Crystal record: Cd4ZnHg3Se6Te2 (Cm)

This crystal was built from Cd2Zn2Se3Te (R3m; itself made from ZnSe by substitution) by replacing 75% of the Zn by Hg in an ordered pattern.

Structure relaxed by PBEsol in the program VASP. Relaxed separately: the machine-learned potential PET-MAD-S 1.6+D3(BJ).

Computing times, on virtual CPUs of a shared AMD EPYC server
Method | k-points | One run
PBEsol (VASP) | 6×3×6 | 4 min on 8 CPUs
HSE06 (VASP) | 3×2×3 | 10 min on 16 CPUs
PET-MAD-S 1.6+D3(BJ) | n/a | 1 s on 1 CPU
One run is the wall time to compute the 16-atom cell from scratch, at fixed geometry with those k-points, plus any analysis of its bands, orbitals and charges, which differs between methods.

The crystal is monoclinic (Cm). Its primitive cell in fractional coordinates:
a, b, c = 4.337, 7.544, 14.452 Å; α, β, γ = 95.16°, 98.63°, 90°
Hg 0.7531 0.2572 0.5062
Hg 0.2564 0.743 0.5128
Hg 0.6199 0.8723 0.2398
Zn 0.1174 0.3721 0.2348
Se 0.4679 0.1577 0.9359
Se 0.972 0.6575 0.9439
Se 0.8459 0.2854 0.6918
Se 0.3488 0.7804 0.6977
Se 0.0914 0.0481 0.1829
Se 0.5941 0.5149 0.1882
Cd 0.9987 0.0036 0.9974
Cd 0.5011 0.4974 0.0023
Cd 0.3751 0.1266 0.7502
Cd 0.8792 0.6248 0.7584
Te 0.7182 0.9047 0.4363
Te 0.2107 0.4044 0.4214

Zn has 3 Se at 2.49 to 2.54 and 1 Te at 2.66 Å; Cd has 4 Se at 2.64 to 2.65 Å.

Property | PBEsol | PET-MAD-S 1.6+D3(BJ)
Formation energy (eV/atom) | −0.389 | −0.522
Volume per atom (Å³) | 29.10 | 29.19
Bulk modulus (GPa) | n/a | 48

It has no band gap in PBEsol.

At 0 K, PET-MAD-S 1.6+D3(BJ) finds no imaginary vibration in a supercell of 32 atoms. Its PBEsol energy of mixing from Cd2Zn2Se3Te and Cd2Hg2Se3Te in the R3m structure is +6 meV/atom.